Relaxed structures: Np

The crystal structure of Np was changed from Pnma to P4/nmm or bcc. The composition was held, and the atoms and the lattice relaxed within each structure's symmetry.

Np (Pnma), relaxed in PBEsol (our DFT code):
{"group": "Pnma", "cell": {"a": 6.492, "b": 4.603, "c": 4.719}, "sites": [["Np", "4c", 0.0435, 0.25, 0.2157], ["Np", "4c", 0.1808, 0.75, 0.3574]]}

Np (Pnma), relaxed in BEEF-vdW (VASP):
{"group": "Pnma", "cell": {"a": 6.593, "b": 4.699, "c": 4.803}, "sites": [["Np", "4c", 0.045, 0.25, 0.2201], ["Np", "4c", 0.1842, 0.75, 0.3612]]}

Np (Pnma), relaxed in HSE06 (our DFT code):
{"group": "Pnma", "cell": {"a": 6.635, "b": 4.633, "c": 4.728}, "sites": [["Np", "4c", 0.0571, 0.25, 0.2374], ["Np", "4c", 0.1878, 0.75, 0.3917]]}

Np (P4/nmm), relaxed in PBEsol (our DFT code):
{"group": "P4/nmm", "origin": 2, "cell": {"a": 4.558, "c": 3.405}, "sites": [["Np", "2a", 0.25, 0.75, 0], ["Np", "2c", 0.25, 0.25, 0.6808]]}

Np (P4/nmm), relaxed in BEEF-vdW (VASP):
{"group": "P4/nmm", "origin": 2, "cell": {"a": 4.623, "c": 3.484}, "sites": [["Np", "2a", 0.25, 0.75, 0], ["Np", "2c", 0.25, 0.25, 0.6793]]}
